Crystal record: Ba2YInAg2S2Se4 (C2/m)

This crystal was derived from BaYAgSSe2 (Cmcm) by replacing 50% of the Y by In in an ordered pattern.

How was it computed?
Our DFT code relaxed the cell in HSE06, with our DFT code's soft PAW datasets, plane waves to 420 eV, Gaussian smearing of 0.02 eV. A copy was also relaxed with r2SCAN (our DFT code) and the machine-learned potential MACE-MPA-0.

Computing times, on virtual CPUs of a shared AMD EPYC server
Method | k-points | One run
HSE06 (our DFT code) | 7×7×3 | 82 s on 8 CPUs
r2SCAN (our DFT code) | 7×7×3 | 2.6 min on 1 CPU
MS0 (VASP) | 7×7×3 | not given
rSCAN (VASP) | 7×7×3 | not given
RS-DDH (our DFT code) | 4×4×2 | 92 s on 2 CPUs
MACE-MPA-0 | n/a | under 1 s on 1 CPU
One run is the wall time to compute the 12-atom cell from scratch, at fixed geometry with those k-points, plus any analysis of its bands, orbitals and charges, which differs between methods. One run of RS-DDH (our DFT code) leaves out the run for its permittivity.

The formation energy's elemental references include the S8 molecule.

Where are the atoms?
data_Ba2YInAg2S2Se4
_symmetry_space_group_name_H-M 'C2/m'
_symmetry_Int_Tables_number 12
_cell_length_a 13.876
_cell_length_b 4.199
_cell_length_c 10.589
_cell_angle_alpha 90
_cell_angle_beta 90.63
_cell_angle_gamma 90
loop_
_atom_site_label
_atom_site_fract_x
_atom_site_fract_y
_atom_site_fract_z
S1 0.0728 0 0.25
Se1 0.3693 0 0.0425
Se2 0.3593 0 0.4531
In1 0 0 0
Y1 0 0 0.5
Ag1 0.4697 0 0.2585
Ba1 0.7408 0 0.2514

What does the calculation predict?
Property | HSE06 | r2SCAN | MACE-MPA-0
Band gap (eV) | 1.40 | 0.95 | n/a
Formation energy (eV/atom) | −1.426 | −1.487 | −1.256
Volume per atom (Å³) | 25.70 | 25.76 | 26.41
Bulk modulus (GPa) | n/a | n/a | 37
Harmonic-mean electron mass (m_e) | 0.237 | 0.248 | n/a

In HSE06 the gap is direct. Local-orbital optB88-vdW in the program CP2K disagrees on the band gap, giving 0.54 eV. AM05 in the program VASP disagrees on the band gap, giving 0.54 eV.

What is known of its stability?
At 0 K, PBEsol in our DFT code finds no imaginary vibration at the zone centre.